Relaxed structures: IrPdSi2

Films of IrPdSi2 with (010) faces were cut to different thicknesses. Each has the bulk's composition, and bare surfaces. Indices refer to the conventional cell of the ordered crystal (P21/m). The in-plane lattice was held at the bulk's, and all atoms relaxed.

IrPdSi2 (P21/m), relaxed in mBEEF (VASP):
{"group": "P2_1/m", "cell": {"a": 5.389, "b": 3.512, "c": 6.011, "beta": 90.73}, "sites": [["Ir", "2e", 0.0037, 0.25, 0.8012], ["Pd", "2e", 0.4968, 0.75, 0.3001], ["Si", "2e", 0.1649, 0.25, 0.4228], ["Si", "2e", 0.3018, 0.75, 0.9178]]}

The (010) surface of IrPdSi2 (P21/m), 3.5 Å film, relaxed in PBEsol (our DFT code):
8
Lattice="6.0515 0.0011 0 -0.0598 5.427 0 0 0 14.7536" pbc="T T F"
Si 0.274 3.797 6.431
Si 2.713 0.949 6.599
Ir 4.823 0.1 6.812
Pd 4.266 2.782 6.817
Pd 1.726 2.646 7.937
Ir 1.169 5.328 7.942
Si 3.279 4.479 8.155
Si 5.717 1.631 8.322

The (010) surface of IrPdSi2 (P21/m), 3.5 Å film, relaxed in r2SCAN (VASP):
8
Lattice="6.0918 -0.0035 0 -0.0643 5.4566 0 0 0 14.7536" pbc="T T F"
Si 0.262 3.838 6.419
Si 2.744 0.955 6.615
Ir 4.85 0.096 6.823
Pd 4.307 2.792 6.839
Pd 1.72 2.661 7.914
Ir 1.177 5.358 7.93
Si 3.283 4.498 8.139
Si 5.765 1.615 8.335

The (010) surface of IrPdSi2 (P21/m), 5.3 Å film, relaxed in PBEsol (our DFT code):
12
Lattice="6.0515 0.0011 0 -0.0598 5.427 0 0 0 16.5072" pbc="T T F"
Si 2.693 0.877 6.618
Pd 4.171 2.77 6.598
Si 0.308 3.749 6.605
Ir 4.846 0.07 6.715
Si 5.566 1.708 8.254
Pd 1.783 2.678 8.254
Si 3.446 4.416 8.254
Ir 1.175 5.404 8.254
Ir 4.846 0.07 9.793
Si 2.693 0.877 9.889
Pd 4.171 2.77 9.909
Si 0.308 3.749 9.903

The (010) surface of IrPdSi2 (P21/m), 5.3 Å film, relaxed in r2SCAN (VASP):
12
Lattice="6.0918 -0.0035 0 -0.0643 5.4566 0 0 0 16.5072" pbc="T T F"
Si 2.719 0.874 6.616
Pd 4.2 2.777 6.601
Si 0.292 3.772 6.618
Ir 4.873 0.064 6.703
Si 5.61 1.698 8.254
Pd 1.79 2.704 8.254
Si 3.467 4.451 8.254
Ir 1.188 5.44 8.254
Ir 4.873 0.064 9.804
Si 2.719 0.874 9.891
Pd 4.2 2.777 9.906
Si 0.292 3.772 9.89

The (010) surface of IrPdSi2 (P21/m), 5.3 Å film, relaxed in mBEEF (VASP):
12
Lattice="6.0088 -0.0055 0 -0.0653 5.3881 0 0 0 16.5072" pbc="T T F"
Ir 4.797 0.074 6.589
Si 2.648 0.871 6.601
Pd 4.167 2.752 6.599
Si 0.315 3.727 6.601
Si 5.463 1.586 8.254
Pd 1.736 2.663 8.254
Si 3.496 4.433 8.254
Ir 1.171 5.358 8.254
Ir 4.797 0.074 9.918
Si 2.648 0.871 9.907
Pd 4.167 2.752 9.909
Si 0.315 3.727 9.906

The (010) surface of IrPdSi2 (P21/m), 7.0 Å film, relaxed in PBEsol (our DFT code):
16
Lattice="6.0515 0.0011 0 -0.0598 5.427 0 0 0 18.2608" pbc="T T F"
Ir 4.823 0.123 6.641
Si 2.677 0.947 6.55
Si 0.287 3.799 6.554
Pd 4.199 2.822 6.688
Ir 1.167 5.426 8.147
Pd 1.761 2.709 8.154
Si 5.518 1.639 8.306
Si 3.467 4.531 8.274
Si 2.525 0.897 9.987
Si 0.474 3.79 9.955
Ir 4.825 0.002 10.113
Pd 4.231 2.719 10.107
Pd 1.793 2.607 11.572
Ir 1.169 5.305 11.62
Si 5.705 1.629 11.706
Si 3.315 4.481 11.711

The (010) surface of IrPdSi2 (P21/m), 7.0 Å film, relaxed in r2SCAN (VASP):
16
Lattice="6.0918 -0.0035 0 -0.0643 5.4566 0 0 0 18.2608" pbc="T T F"
Si 2.707 0.978 6.544
Si 0.277 3.864 6.531
Ir 4.852 0.148 6.628
Pd 4.238 2.857 6.698
Ir 1.25 0.021 8.133
Pd 1.744 2.75 8.113
Si 5.556 1.638 8.315
Si 3.481 4.586 8.252
Si 0.471 3.816 9.946
Si 2.546 0.867 10.008
Pd 4.284 2.703 10.148
Ir 4.777 5.432 10.128
Pd 1.789 2.596 11.562
Ir 1.176 5.305 11.633
Si 5.751 1.589 11.73
Si 3.321 4.475 11.717

The (010) surface of IrPdSi2 (P21/m), 7.0 Å film, relaxed in mBEEF (VASP):
16
Lattice="6.0088 -0.0055 0 -0.0653 5.3881 0 0 0 18.2608" pbc="T T F"
Si 2.648 0.945 6.533
Si 0.301 3.796 6.529
Ir 4.79 0.132 6.611
Pd 4.186 2.808 6.679
Ir 1.224 0.003 8.146
Pd 1.721 2.695 8.134
Si 5.455 1.598 8.311
Si 3.452 4.514 8.255
Si 0.489 3.784 9.949
Si 2.491 0.869 10.006
Pd 4.223 2.688 10.126
Ir 4.72 5.379 10.115
Pd 1.758 2.574 11.582
Ir 1.153 5.251 11.65
Si 5.643 1.587 11.732
Si 3.296 4.437 11.728

The (010) surface of IrPdSi2 (P21/m), 8.8 Å film, relaxed in PBEsol (our DFT code):
20
Lattice="6.0515 0.0011 0 -0.0598 5.427 0 0 0 20.0144" pbc="T T F"
Si 2.686 0.901 6.583
Si 0.275 3.739 6.627
Ir 4.842 0.086 6.674
Pd 4.171 2.777 6.704
Ir 1.176 5.398 8.178
Si 5.578 1.651 8.272
Pd 1.784 2.689 8.251
Si 3.448 4.504 8.268
Si 2.534 0.882 10.007
Pd 4.173 2.709 10.007
Si 0.468 3.768 10.007
Ir 4.816 5.424 10.007
Si 5.578 1.651 11.743
Si 3.448 4.504 11.746
Pd 1.784 2.689 11.763
Ir 1.176 5.398 11.836
Ir 4.842 0.086 13.34
Pd 4.171 2.777 13.31
Si 2.686 0.901 13.431
Si 0.275 3.739 13.388

The (010) surface of IrPdSi2 (P21/m), 8.8 Å film, relaxed in r2SCAN (VASP):
20
Lattice="6.0918 -0.0035 0 -0.0643 5.4566 0 0 0 20.0144" pbc="T T F"
Si 2.714 0.9 6.572
Si 0.26 3.768 6.632
Ir 4.867 0.079 6.663
Pd 4.199 2.785 6.7
Pd 1.786 2.715 8.248
Ir 1.19 5.435 8.165
Si 5.624 1.646 8.255
Si 3.462 4.535 8.256
Si 2.556 0.872 10.007
Pd 4.219 2.703 10.007
Si 0.459 3.796 10.007
Ir 4.829 5.437 10.007
Si 5.624 1.646 11.759
Pd 1.786 2.715 11.766
Si 3.462 4.535 11.758
Ir 1.19 5.435 11.85
Pd 4.199 2.785 13.314
Ir 4.867 0.079 13.351
Si 2.714 0.9 13.443
Si 0.26 3.768 13.382

The (010) surface of IrPdSi2 (P21/m), 8.8 Å film, relaxed in mBEEF (VASP):
20
Lattice="6.0088 -0.0055 0 -0.0653 5.3881 0 0 0 20.0144" pbc="T T F"
Si 2.658 0.883 6.571
Si 0.299 3.725 6.582
Ir 4.805 0.076 6.654
Pd 4.155 2.757 6.671
Pd 1.742 2.671 8.247
Ir 1.162 5.359 8.18
Si 5.513 1.619 8.257
Si 3.428 4.466 8.257
Si 2.508 0.864 10.007
Pd 4.16 2.683 10.007
Si 0.472 3.764 10.007
Ir 4.764 5.382 10.007
Si 5.513 1.619 11.757
Pd 1.742 2.671 11.767
Si 3.428 4.466 11.758
Ir 1.162 5.359 11.834
Pd 4.155 2.757 13.343
Ir 4.805 0.076 13.36
Si 2.658 0.883 13.443
Si 0.299 3.725 13.432
